Relaxed structures: La2O3

Biaxial strain was applied to La2O3 in the (0001) plane. Positive strain is tensile. The atoms and the rest of the lattice relaxed, so that the only stress is the imposed one.

La2O3 (P-3m1), -0.5% biaxial strain in the (0001) plane, relaxed in PBE (VASP):
{"group": "P-3m1", "cell": {"a": 3.918, "c": 6.22}, "sites": [["La", "2d", "1/3", "2/3", 0.2473], ["O", "1a", 0, 0, 0], ["O", "2d", "1/3", "2/3", 0.6447]]}

La2O3 (P-3m1), +0.5% biaxial strain in the (0001) plane, relaxed in PBE (VASP):
{"group": "P-3m1", "cell": {"a": 3.957, "c": 6.145}, "sites": [["La", "2d", "1/3", "2/3", 0.2473], ["O", "1a", 0, 0, 0], ["O", "2d", "1/3", "2/3", 0.646]]}

La2O3 (P-3m1), +1% biaxial strain in the (0001) plane, relaxed in PBE (VASP):
{"group": "P-3m1", "cell": {"a": 3.977, "c": 6.108}, "sites": [["La", "2d", "1/3", "2/3", 0.2472], ["O", "1a", 0, 0, 0], ["O", "2d", "1/3", "2/3", 0.6467]]}

La2O3 (P-3m1), +1% biaxial strain in the (0001) plane, other dimensions held, relaxed in PBE (VASP):
{"group": "P-3m1", "cell": {"a": 3.977, "c": 6.182}, "sites": [["La", "2d", "1/3", "2/3", 0.2483], ["O", "1a", 0, 0, 0], ["O", "2d", "1/3", "2/3", 0.6457]]}
